Relaxed structures: AgCuZn2

A uniaxial stress strained AgCuZn2 along [110]. Positive strain is tensile. The atoms and the rest of the lattice relaxed, so that the only stress is the imposed one.

AgCuZn2 (P4/mmm), +1.5% uniaxial strain along [110], relaxed in PBE (VASP):
{"group": "Cmmm", "cell": {"a": 4.292, "b": 4.328, "c": 6.314}, "sites": [["Ag", "2a", 0, 0, 0], ["Cu", "2d", 0, 0, 0.5], ["Zn", "4l", 0, 0.5, 0.2767]]}

AgCuZn2 (P4/mmm), +3% uniaxial strain along [110], relaxed in PBE (VASP):
{"group": "Cmmm", "cell": {"a": 4.321, "b": 4.392, "c": 6.199}, "sites": [["Ag", "2a", 0, 0, 0], ["Cu", "2d", 0, 0, 0.5], ["Zn", "4l", 0, 0.5, 0.2763]]}

AgCuZn2 (P4/mmm), +4.5% uniaxial strain along [110], relaxed in PBE (VASP):
{"group": "Cmmm", "cell": {"a": 4.331, "b": 4.456, "c": 6.129}, "sites": [["Ag", "2a", 0, 0, 0], ["Cu", "2d", 0, 0, 0.5], ["Zn", "4l", 0, 0.5, 0.276]]}

AgCuZn2 (P4/mmm), +4.5% uniaxial strain along [110], other dimensions held, relaxed in PBE (VASP):
{"group": "Cmmm", "cell": {"a": 4.264, "b": 4.456, "c": 6.426}, "sites": [["Ag", "2a", 0, 0, 0], ["Cu", "2d", 0, 0, 0.5], ["Zn", "4l", 0, 0.5, 0.278]]}
